Relaxed structures: AuSn4

The amount of Ag in AuSn4 was varied, by putting it in place of one Au atom in cells of 30 and 20 atoms. In each cell the atoms and the lattice relaxed.

AuSn4 (Ccce), relaxed in r2SCAN+rVV10 (VASP):
{"group": "Ccce", "origin": 2, "cell": {"a": 6.551, "b": 11.818, "c": 6.454}, "sites": [["Au", "4b", 0, 0.25, 0.75], ["Sn", "16i", 0.1653, 0.1188, 0.085]]}

AuSn4 (Ccce), relaxed in PBE+D3 (CP2K):
{"group": "Ccce", "origin": 2, "cell": {"a": 6.624, "b": 11.965, "c": 6.551}, "sites": [["Au", "4b", 0, 0.25, 0.75], ["Sn", "16i", 0.1644, 0.1184, 0.0844]]}

Ag substituting for Au in AuSn4 (Ccce), 16.7% Ag, relaxed in PBE (GPAW):
{"group": "C2", "cell": {"a": 14.795, "b": 11.889, "c": 9.398, "beta": 107.68}, "sites": [["Ag", "2a", 0, 0.9902, 0], ["Au", "2b", 0, 0.9945, 0.5], ["Au", "4c", 0.1657, 0.4938, 0.8324], ["Au", "4c", 0.1665, 0.4897, 0.3323], ["Sn", "4c", 0.0009, 0.3616, 0.8358], ["Sn", "4c", 0.0013, 0.622, 0.3361], ["Sn", "4c", 0.0563, 0.8618, 0.777], ["Sn", "4c", 0.0572, 0.122, 0.2791], ["Sn", "4c", 0.1099, 0.3622, 0.5546], ["Sn", "4c", 0.1102, 0.6222, 0.0551], ["Sn", "4c", 0.1654, 0.8613, 0.501], ["Sn", "4c", 0.1664, 0.122, 0.9993], ["Sn", "4c", 0.1684, 0.1228, 0.6688], ["Sn", "4c", 0.1687, 0.8622, 0.1715], ["Sn", "4c", 0.2238, 0.621, 0.6107], ["Sn", "4c", 0.2243, 0.3623, 0.1106]]}

Ag substituting for Au in AuSn4 (Ccce), 16.7% Ag, relaxed in r2SCAN+rVV10 (VASP):
{"group": "C2", "cell": {"a": 14.371, "b": 12.029, "c": 9.159, "beta": 108.16}, "sites": [["Ag", "2a", 0, 0.9941, 0], ["Au", "2b", 0, 0.9902, 0.5], ["Au", "4c", 0.166, 0.4902, 0.8328], ["Au", "4c", 0.1667, 0.4934, 0.3326], ["Sn", "4c", 0.0008, 0.6238, 0.6671], ["Sn", "4c", 0.001, 0.3601, 0.1676], ["Sn", "4c", 0.0536, 0.8587, 0.777], ["Sn", "4c", 0.0547, 0.1252, 0.2789], ["Sn", "4c", 0.1123, 0.3598, 0.5553], ["Sn", "4c", 0.1126, 0.6241, 0.0557], ["Sn", "4c", 0.1661, 0.1247, 0.6651], ["Sn", "4c", 0.1664, 0.8594, 0.1673], ["Sn", "4c", 0.1673, 0.8593, 0.5038], ["Sn", "4c", 0.168, 0.125, 0.0032], ["Sn", "4c", 0.2216, 0.6236, 0.6104], ["Sn", "4c", 0.2224, 0.36, 0.1106]]}

Ag substituting for Au in AuSn4 (Ccce), 16.7% Ag, relaxed in PBE+D3 (CP2K):
{"group": "C2", "cell": {"a": 14.684, "b": 11.974, "c": 9.344, "beta": 107.87}, "sites": [["Ag", "2a", 0, 0.9917, 0], ["Au", "2b", 0, 0.9929, 0.5], ["Au", "4c", 0.1658, 0.4925, 0.8323], ["Au", "4c", 0.1665, 0.4911, 0.3322], ["Sn", "4c", 0.0002, 0.3603, 0.8353], ["Sn", "4c", 0.0006, 0.6235, 0.3358], ["Sn", "4c", 0.0555, 0.86, 0.7772], ["Sn", "4c", 0.0567, 0.1239, 0.2794], ["Sn", "4c", 0.1103, 0.3607, 0.5545], ["Sn", "4c", 0.1106, 0.6234, 0.055], ["Sn", "4c", 0.1662, 0.8596, 0.5017], ["Sn", "4c", 0.1671, 0.1243, 0.0004], ["Sn", "4c", 0.1675, 0.1243, 0.6687], ["Sn", "4c", 0.1679, 0.8602, 0.1712], ["Sn", "4c", 0.2234, 0.6222, 0.6105], ["Sn", "4c", 0.2242, 0.3612, 0.1106]]}

Ag substituting for Au in AuSn4 (Ccce), 25% Ag, relaxed in PBE (GPAW):
{"group": "I222", "cell": {"a": 6.731, "b": 11.755, "c": 13.259}, "sites": [["Ag", "2d", 0, 0.5, 0], ["Au", "2b", 0, 0.5, 0.5], ["Au", "4i", 0, 0, 0.2482], ["Sn", "8k", 0.1586, 0.3705, 0.6682], ["Sn", "8k", 0.1603, 0.1291, 0.4174], ["Sn", "8k", 0.1629, 0.1296, 0.9178], ["Sn", "8k", 0.1663, 0.3708, 0.1675]]}

Ag substituting for Au in AuSn4 (Ccce), 25% Ag, relaxed in PBEsol (VASP):
{"group": "I222", "cell": {"a": 6.597, "b": 11.583, "c": 13.015}, "sites": [["Ag", "2d", 0, 0.5, 0], ["Au", "2b", 0, 0.5, 0.5], ["Au", "4i", 0, 0, 0.2486], ["Sn", "8k", 0.1589, 0.3701, 0.6677], ["Sn", "8k", 0.1605, 0.1296, 0.417], ["Sn", "8k", 0.1621, 0.1299, 0.9173], ["Sn", "8k", 0.165, 0.3703, 0.1669]]}

Ag substituting for Au in AuSn4 (Ccce), 25% Ag, relaxed in r2SCAN+rVV10 (VASP):
{"group": "I222", "cell": {"a": 6.564, "b": 11.785, "c": 12.954}, "sites": [["Ag", "2a", 0, 0, 0], ["Au", "2c", 0, 0, 0.5], ["Au", "4j", 0, 0.5, 0.248], ["Sn", "8k", 0.1603, 0.1311, 0.3316], ["Sn", "8k", 0.1632, 0.3687, 0.5829], ["Sn", "8k", 0.1652, 0.3691, 0.0825], ["Sn", "8k", 0.1696, 0.1315, 0.8333]]}

Ag substituting for Au in AuSn4 (Ccce), 25% Ag, relaxed in PBE+D3 (CP2K):
{"group": "I222", "cell": {"a": 6.674, "b": 11.842, "c": 13.185}, "sites": [["Ag", "2d", 0, 0.5, 0], ["Au", "2b", 0, 0.5, 0.5], ["Au", "4i", 0, 0, 0.248], ["Sn", "8k", 0.159, 0.369, 0.6684], ["Sn", "8k", 0.1611, 0.1312, 0.4171], ["Sn", "8k", 0.1636, 0.1309, 0.9178], ["Sn", "8k", 0.1675, 0.3688, 0.1671]]}
